Relaxed structures: Pd2Sn

Films of Pd2Sn with (10-10) faces were cut to different thicknesses. Each has the bulk's composition, and bare surfaces. The in-plane lattice was held at the bulk's, and all atoms relaxed.

The (10-10) surface of Pd2Sn (P-62m), 6.4 Å film, relaxed in r2SCAN:
9
Lattice="7.402 0 0 0 3.2224 0 0 0 17.7738" pbc="T T F"
Pd 2.259 0 6.646
Sn 0.032 1.611 6.736
Pd 4.752 1.611 7.017
Sn 3.76 0 8.887
Pd 6.49 0 8.887
Pd 1.569 1.611 8.887
Pd 4.752 1.611 10.757
Sn 0.032 1.611 11.038
Pd 2.259 0 11.128

The (10-10) surface of Pd2Sn (P-62m), 6.4 Å film, relaxed in PBEsol:
9
Lattice="7.3792 0 0 0 3.1693 0 0 0 17.7738" pbc="T T F"
Pd 2.273 0 6.654
Sn 0.029 1.585 6.734
Pd 4.739 1.585 7.011
Sn 3.744 0 8.887
Pd 6.457 0 8.887
Pd 1.542 1.585 8.887
Pd 4.739 1.585 10.763
Sn 0.029 1.585 11.04
Pd 2.273 0 11.12

The (10-10) surface of Pd2Sn (P-62m), 12.8 Å film, relaxed in r2SCAN:
18
Lattice="7.402 0 0 0 3.2224 0 0 0 24.1643" pbc="T T F"
Pd 2.243 0 6.635
Sn 0.045 1.611 6.727
Pd 4.762 1.611 6.991
Sn 3.746 0 8.847
Pd 6.489 0 8.864
Pd 1.581 1.611 8.937
Pd 4.75 1.611 10.738
Sn 7.378 1.611 10.999
Pd 2.315 0 11.299
Pd 6.016 0 12.865
Sn 3.677 1.611 13.165
Pd 1.049 1.611 13.426
Pd 5.282 1.611 15.227
Sn 0.045 0 15.317
Pd 2.788 0 15.3
Pd 1.061 1.611 17.173
Sn 3.746 1.611 17.437
Pd 5.944 0 17.529

The (10-10) surface of Pd2Sn (P-62m), 12.8 Å film, relaxed in PBEsol:
18
Lattice="7.3792 0 0 0 3.1693 0 0 0 24.1643" pbc="T T F"
Pd 2.254 0 6.654
Sn 0.039 1.585 6.735
Pd 4.744 1.585 6.992
Sn 3.732 0 8.864
Pd 6.457 0 8.872
Pd 1.558 1.585 8.941
Pd 4.749 1.585 10.752
Sn 7.36 1.585 11.006
Pd 2.315 0 11.286
Pd 6.005 0 12.878
Sn 3.67 1.585 13.158
Pd 1.059 1.585 13.412
Pd 5.247 1.585 15.223
Sn 0.042 0 15.301
Pd 2.767 0 15.292
Pd 1.054 1.585 17.172
Sn 3.728 1.585 17.429
Pd 5.944 0 17.511

The (10-10) surface of Pd2Sn (P-62m), 19.2 Å film, relaxed in r2SCAN:
27
Lattice="7.402 0 0 0 3.2224 0 0 0 30.5549" pbc="T T F"
Pd 2.253 0 6.622
Sn 0.061 1.611 6.715
Pd 4.779 1.611 6.973
Sn 3.759 0 8.826
Pd 6.5 0 8.851
Pd 1.595 1.611 8.932
Pd 4.751 1.611 10.722
Sn 7.377 1.611 10.987
Pd 2.316 0 11.287
Pd 5.994 0 12.867
Sn 3.681 1.611 13.147
Pd 1.045 1.611 13.408
Pd 2.764 0 15.277
Sn 7.394 0 15.277
Pd 5.25 1.611 15.277
Pd 1.045 1.611 17.147
Sn 3.681 1.611 17.408
Pd 5.994 0 17.688
Pd 2.316 0 19.268
Sn 7.377 1.611 19.568
Pd 4.751 1.611 19.832
Pd 1.595 1.611 21.623
Sn 3.759 0 21.729
Pd 6.5 0 21.704
Pd 4.779 1.611 23.582
Sn 0.061 1.611 23.84
Pd 2.253 0 23.933

The (10-10) surface of Pd2Sn (P-62m), 19.2 Å film, relaxed in PBEsol:
27
Lattice="7.3792 0 0 0 3.1693 0 0 0 30.5549" pbc="T T F"
Pd 2.262 0 6.651
Sn 0.052 1.585 6.733
Pd 4.756 1.585 6.985
Sn 3.742 0 8.854
Pd 6.465 0 8.869
Pd 1.57 1.585 8.945
Pd 4.748 1.585 10.748
Sn 7.358 1.585 11.002
Pd 2.315 0 11.285
Pd 5.986 0 12.887
Sn 3.673 1.585 13.151
Pd 1.054 1.585 13.405
Pd 2.747 0 15.277
Sn 7.374 0 15.277
Pd 5.223 1.585 15.277
Pd 1.054 1.585 17.15
Sn 3.673 1.585 17.403
Pd 5.986 0 17.668
Pd 2.315 0 19.27
Sn 7.358 1.585 19.552
Pd 4.748 1.585 19.807
Pd 1.57 1.585 21.61
Sn 3.742 0 21.701
Pd 6.465 0 21.686
Pd 4.756 1.585 23.57
Sn 0.052 1.585 23.821
Pd 2.262 0 23.904
